Crystal record: VAuAl (P63/mmc)

VAuAl was modelled from NbAuAl (P63/mmc) by replacing Nb by V.

Our DFT code relaxed the cell in r2SCAN, with our DFT code's soft PAW datasets, plane waves to 500 eV, Gaussian smearing of 0.1 eV. A copy was also relaxed with the hybrid HSE06 (our DFT code), PBEsol (our DFT code) and the machine-learned potential SevenNet-l3i5.

Computing times, on virtual CPUs of a shared AMD EPYC server
Method | k-points | One run
r2SCAN (our DFT code) | 10×10×6 | 66 s on 1 CPU
PBEsol (our DFT code) | 10×10×6 | 37 s on 1 CPU
r2SCAN+SOC (VASP) | 10×10×6 | not given
r2SCAN+rVV10 (VASP) | 10×10×6 | not given
r2SCAN-L (VASP) | 10×10×6 | not given
HSE06 (our DFT code) | 8×8×5 | 56 s on 6 CPUs
HSE12 (our DFT code) | 8×8×5 | 59 s on 6 CPUs
RPA@PBEsol (VASP) | n/a | not given
SevenNet-l3i5 | n/a | under 1 s on 1 CPU
PBEsol+DMFT (w2dynamics) | 14×14×10 | not given
One run is the wall time to compute the 6-atom cell from scratch, at fixed geometry with those k-points, plus any analysis of its bands, orbitals and charges, which differs between methods. The RPA's time for a cell covers about twenty starts of its program, on the primitive cell and several k-meshes, which count as one run. DMFT's k-points and times are for primitive cells, which can have fewer atoms, and one run covers its bands and all the iterations of its loop.

r2SCAN tends to overstate a metal's moments. HSE06 tends to make a metal's bands too wide and its moments too large, so a GGA is often nearer to measurement. The density of states is a broadened average over interpolated bands, and can be 20% or more from the value at the Fermi level itself. Bulk VAuAl was computed with parallel spins. At its relaxed geometry under PBEsol, the lower of two antiparallel starts ends about 120 meV per magnetic atom lower, so the moment, gap and stability given are not the ground state's. That test may not hold for r2SCAN, which finds much larger moments.

The crystal is hexagonal (P63/mmc). Its primitive cell in POSCAR format:
VAuAl
1.0
4.4213 0 0
-2.2106 3.8289 0
0 0 5.6142
Al V Au
2 2 2
Direct
0.3333 0.6667 0.75
0.6667 0.3333 0.25
0 0 0
0 0 0.5
0.3333 0.6667 0.25
0.6667 0.3333 0.75

Property | r2SCAN | HSE06 | PBEsol | SevenNet-l3i5
Formation energy (eV/atom) | −0.362 | −0.526 | −0.227 | −0.275
Spin moment per atom (μB) | 0.88 | 0.89 | 0.46 | n/a
Volume per atom (Å³) | 15.84 | 16.03 | 15.06 | 15.34
Bulk modulus (GPa) | n/a | 125 | 145 | 157
Density of states at E_F (states/eV per atom) | 0.44 | 0.26 | 1.10 | n/a
Shear modulus (GPa) | n/a | 65 | 64 | 48
Debye temperature from elasticity (K) | n/a | 344 | 340 | 298
Highest phonon at Γ (cm⁻¹) | 313 | 310 | 322 | 301

It has no band gap in r2SCAN, and the states at the Fermi level are mainly V d. It has none in HSE06 or HSE12 either. Dynamical mean-field theory (PBEsol+DMFT in w2dynamics; U = 4.9 eV and J = 0.64 eV on V d) describes the paramagnet at 600 K. Such results depend on U and J. The paramagnet is a bad metal, in which d electrons of V scatter too strongly to form quasiparticles, so it has no mass enhancement. It has unscreened d moments of up to 2.6 μB.

At 0 K, r2SCAN finds no imaginary vibration at the zone centre. The RPA's numerical error is about 5 meV per atom in a crystal with a clear gap and 15 in one without (40 in a magnetic metal), or at times three times that, so it doesn't resolve smaller differences. In RPA@PBEsol (VASP), at the r2SCAN geometry and so with some strain energy, this crystal's formation energy from the elements is −0.270 eV/atom.